Relaxed structures: Ti4N2AsSb

In Ti4N2AsSb, one As atom in 4 was replaced by Si or Ge. All runs used one cell of 32 atoms, in which the atoms and the lattice relaxed.

Si substituting for As in Ti4N2AsSb (P-6m2), 1 in 4, relaxed in r2SCAN (VASP):
{"group": "P-6m2", "cell": {"a": 6.418, "c": 12.264}, "sites": [["As", "3k", 0.0018, 0.5009, 0.5], ["N", "2i", "2/3", "1/3", 0.2619], ["N", "6n", 0.166, 0.332, 0.2618], ["Sb", "1c", "1/3", "2/3", 0], ["Sb", "3j", 0.3342, 0.1671, 0], ["Si", "1b", 0, 0, 0.5], ["Ti", "2g", 0, 0, 0.1774], ["Ti", "2h", "1/3", "2/3", 0.3492], ["Ti", "6n", 0.0006, 0.5003, 0.1777], ["Ti", "6n", 0.3329, 0.1665, 0.3493]]}

Si substituting for As in Ti4N2AsSb (P-6m2), 1 in 4, relaxed in PBEsol (VASP):
{"group": "P-6m2", "cell": {"a": 6.335, "c": 12.263}, "sites": [["As", "3k", 0.0016, 0.5008, 0.5], ["N", "2i", "2/3", "1/3", 0.2613], ["N", "6n", 0.166, 0.3321, 0.2614], ["Sb", "1c", "1/3", "2/3", 0], ["Sb", "3j", 0.3342, 0.1671, 0], ["Si", "1b", 0, 0, 0.5], ["Ti", "2g", 0, 0, 0.1776], ["Ti", "2h", "1/3", "2/3", 0.3482], ["Ti", "6n", 0.0004, 0.5002, 0.1778], ["Ti", "6n", 0.3336, 0.1668, 0.3481]]}

Ge substituting for As in Ti4N2AsSb (P-6m2), 1 in 4, relaxed in r2SCAN (VASP):
{"group": "P-6m2", "cell": {"a": 6.428, "c": 12.269}, "sites": [["As", "3k", 0.0009, 0.5005, 0.5], ["Ge", "1b", 0, 0, 0.5], ["N", "2i", "2/3", "1/3", 0.2611], ["N", "6n", 0.166, 0.3321, 0.2615], ["Sb", "1c", "1/3", "2/3", 0], ["Sb", "3j", 0.334, 0.167, 0], ["Ti", "2g", 0, 0, 0.1774], ["Ti", "2h", "1/3", "2/3", 0.3492], ["Ti", "6n", 0.0009, 0.5005, 0.1773], ["Ti", "6n", 0.3351, 0.1675, 0.3479]]}

Ge substituting for As in Ti4N2AsSb (P-6m2), 1 in 4, relaxed in PBEsol (VASP):
{"group": "P-6m2", "cell": {"a": 6.345, "c": 12.267}, "sites": [["As", "3k", 0.0006, 0.5003, 0.5], ["Ge", "1b", 0, 0, 0.5], ["N", "2i", "2/3", "1/3", 0.2604], ["N", "6n", 0.1661, 0.3323, 0.2611], ["Sb", "1c", "1/3", "2/3", 0], ["Sb", "3j", 0.3341, 0.167, 0], ["Ti", "2g", 0, 0, 0.1776], ["Ti", "2h", "1/3", "2/3", 0.3482], ["Ti", "6n", 0.0008, 0.5004, 0.1775], ["Ti", "6n", 0.3355, 0.1677, 0.3467]]}
